Relaxed structures: Sc3Si2

In Sc3Si2, every Sc atom was replaced by Mg, Ti or Y. Each began in the structure of Sc3Si2, and the atoms and the lattice relaxed within its symmetry.

Sc3Si2 (P4/mbm), relaxed in BEEF-vdW (VASP):
{"group": "P4/mbm", "cell": {"a": 7.004, "c": 3.918}, "sites": [["Sc", "2a", 0, 0, 0], ["Sc", "4h", 0.1741, 0.6741, 0.5], ["Si", "4g", 0.1226, 0.3774, 0]]}

Sc3Si2 (P4/mbm), relaxed in LDA (GPAW):
{"group": "P4/mbm", "cell": {"a": 6.945, "c": 3.769}, "sites": [["Sc", "2a", 0, 0, 0], ["Sc", "4h", 0.1746, 0.6746, 0.5], ["Si", "4g", 0.1224, 0.3776, 0]]}

Sc3Si2 (P4/mbm), relaxed in r2SCAN+SOC (our DFT code):
{"group": "P4/mbm", "cell": {"a": 7.007, "c": 3.949}, "sites": [["Sc", "2a", 0, 0, 0], ["Sc", "4h", 0.1743, 0.6743, 0.5], ["Si", "4g", 0.1223, 0.3777, 0]]}

Mg3Si2 (P4/mbm), relaxed in BEEF-vdW (VASP):
{"group": "P4/mbm", "cell": {"a": 6.902, "c": 4.016}, "sites": [["Mg", "2a", 0, 0, 0], ["Mg", "4h", 0.1777, 0.6777, 0.5], ["Si", "4g", 0.1201, 0.3799, 0]]}

Mg3Si2 (P4/mbm), relaxed in LDA (GPAW):
{"group": "P4/mbm", "cell": {"a": 6.809, "c": 3.957}, "sites": [["Mg", "2a", 0, 0, 0], ["Mg", "4h", 0.1765, 0.6765, 0.5], ["Si", "4g", 0.121, 0.379, 0]]}

Mg3Si2 (P4/mbm), relaxed in r2SCAN+SOC (our DFT code):
{"group": "P4/mbm", "cell": {"a": 6.89, "c": 4.01}, "sites": [["Mg", "2a", 0, 0, 0], ["Mg", "4h", 0.1777, 0.6777, 0.5], ["Si", "4g", 0.1196, 0.3804, 0]]}

Mg3Si2 (P4/mbm), relaxed in HISS (our DFT code):
{"group": "P4/mbm", "cell": {"a": 6.872, "c": 4.028}, "sites": [["Mg", "2a", 0, 0, 0], ["Mg", "4h", 0.1773, 0.6773, 0.5], ["Si", "4g", 0.1197, 0.3803, 0]]}

Ti3Si2 (P4/mbm), relaxed in BEEF-vdW (VASP):
{"group": "P4/mbm", "cell": {"a": 6.682, "c": 3.4}, "sites": [["Si", "4g", 0.1267, 0.3733, 0], ["Ti", "2a", 0, 0, 0], ["Ti", "4h", 0.1726, 0.6726, 0.5]]}

Ti3Si2 (P4/mbm), relaxed in LDA (GPAW):
{"group": "P4/mbm", "cell": {"a": 6.593, "c": 3.33}, "sites": [["Si", "4g", 0.1271, 0.3729, 0], ["Ti", "2a", 0, 0, 0], ["Ti", "4h", 0.1725, 0.6725, 0.5]]}

Ti3Si2 (P4/mbm), relaxed in r2SCAN+SOC (our DFT code):
{"group": "P4/mbm", "cell": {"a": 6.669, "c": 3.403}, "sites": [["Si", "4g", 0.1267, 0.3733, 0], ["Ti", "2a", 0, 0, 0], ["Ti", "4h", 0.1723, 0.6723, 0.5]]}

Y3Si2 (P4/mbm), relaxed in BEEF-vdW (VASP):
{"group": "P4/mbm", "cell": {"a": 7.479, "c": 4.213}, "sites": [["Si", "4g", 0.1165, 0.3835, 0], ["Y", "2a", 0, 0, 0], ["Y", "4h", 0.1757, 0.6757, 0.5]]}

Y3Si2 (P4/mbm), relaxed in LDA (GPAW):
{"group": "P4/mbm", "cell": {"a": 7.372, "c": 4.108}, "sites": [["Si", "4g", 0.1168, 0.3832, 0], ["Y", "2a", 0, 0, 0], ["Y", "4h", 0.1759, 0.6759, 0.5]]}

Y3Si2 (P4/mbm), relaxed in r2SCAN+SOC (our DFT code):
{"group": "P4/mbm", "cell": {"a": 7.496, "c": 4.245}, "sites": [["Si", "4g", 0.1162, 0.3838, 0], ["Y", "2a", 0, 0, 0], ["Y", "4h", 0.1755, 0.6755, 0.5]]}

Y3Si2 (P4/mbm), held on the lattice of Sc3Si2, relaxed in r2SCAN (our DFT code):
{"group": "P4/mbm", "cell": {"a": 7.005, "c": 3.951}, "sites": [["Si", "4g", 0.1164, 0.3836, 0], ["Y", "2a", 0, 0, 0], ["Y", "4h", 0.1772, 0.6772, 0.5]]}

Y3Si2 (P4/mbm), held on the lattice of Sc3Si2, relaxed in PBEsol (our DFT code):
{"group": "P4/mbm", "cell": {"a": 6.987, "c": 3.839}, "sites": [["Si", "4g", 0.117, 0.383, 0], ["Y", "2a", 0, 0, 0], ["Y", "4h", 0.1774, 0.6774, 0.5]]}

Y3Si2 (P4/mbm), held on the lattice of Sc3Si2, relaxed in BEEF-vdW (VASP):
{"group": "P4/mbm", "cell": {"a": 7.004, "c": 3.918}, "sites": [["Si", "4g", 0.1168, 0.3832, 0], ["Y", "2a", 0, 0, 0], ["Y", "4h", 0.1772, 0.6772, 0.5]]}

Y3Si2 (P4/mbm), held on the lattice of Sc3Si2, relaxed in LDA (GPAW):
{"group": "P4/mbm", "cell": {"a": 6.945, "c": 3.769}, "sites": [["Si", "4g", 0.1169, 0.3831, 0], ["Y", "2a", 0, 0, 0], ["Y", "4h", 0.1778, 0.6778, 0.5]]}

Y3Si2 (P4/mbm), held on the lattice of Sc3Si2, relaxed in r2SCAN+SOC (our DFT code):
{"group": "P4/mbm", "cell": {"a": 7.007, "c": 3.949}, "sites": [["Si", "4g", 0.1165, 0.3835, 0], ["Y", "2a", 0, 0, 0], ["Y", "4h", 0.1772, 0.6772, 0.5]]}

Y3Si2 (P4/mbm), held on the lattice of Sc3Si2, relaxed in HISS (our DFT code):
{"group": "P4/mbm", "cell": {"a": 6.973, "c": 3.958}, "sites": [["Si", "4g", 0.1169, 0.3831, 0], ["Y", "2a", 0, 0, 0], ["Y", "4h", 0.1762, 0.6762, 0.5]]}

Y3Si2 (P4/mbm), held on the lattice of Sc3Si2, relaxed in HSE06 (our DFT code):
{"group": "P4/mbm", "cell": {"a": 6.989, "c": 3.957}, "sites": [["Si", "4g", 0.1171, 0.3829, 0], ["Y", "2a", 0, 0, 0], ["Y", "4h", 0.1764, 0.6764, 0.5]]}
